Relaxed structures: Na4OBr2

In Na4OBr2, one O atom in 5 was replaced by F or P. All runs used one cell of 35 atoms, in which the atoms and the lattice relaxed.

F substituting for O in Na4OBr2 (I4/mmm), 1 in 5, relaxed in LDA (Quantum ESPRESSO):
{"group": "I4/m", "cell": {"a": 9.942, "c": 14.572}, "sites": [["Br", "4e", 0, 0, 0.3541], ["Br", "16i", 0.0956, 0.7125, 0.147], ["F", "2a", 0, 0, 0], ["Na", "4c", 0, 0.5, 0], ["Na", "4e", 0, 0, 0.1631], ["Na", "8h", 0.1007, 0.1984, 0.5], ["Na", "8h", 0.1026, 0.2062, 0], ["Na", "16i", 0.0978, 0.7018, 0.3464], ["O", "8h", 0.0971, 0.7001, 0.5]]}

P substituting for O in Na4OBr2 (I4/mmm), 1 in 5, spin-polarized, relaxed in LDA (Quantum ESPRESSO):
{"group": "I4/m", "cell": {"a": 10.184, "c": 14.625}, "sites": [["Br", "4e", 0, 0, 0.3617], ["Br", "16i", 0.1052, 0.6925, 0.151], ["Na", "4c", 0, 0.5, 0], ["Na", "4e", 0, 0, 0.1782], ["Na", "8h", 0.1043, 0.1954, 0.5], ["Na", "8h", 0.1115, 0.2243, 0], ["Na", "16i", 0.0868, 0.699, 0.3464], ["O", "8h", 0.0874, 0.703, 0.5], ["P", "2a", 0, 0, 0]]}
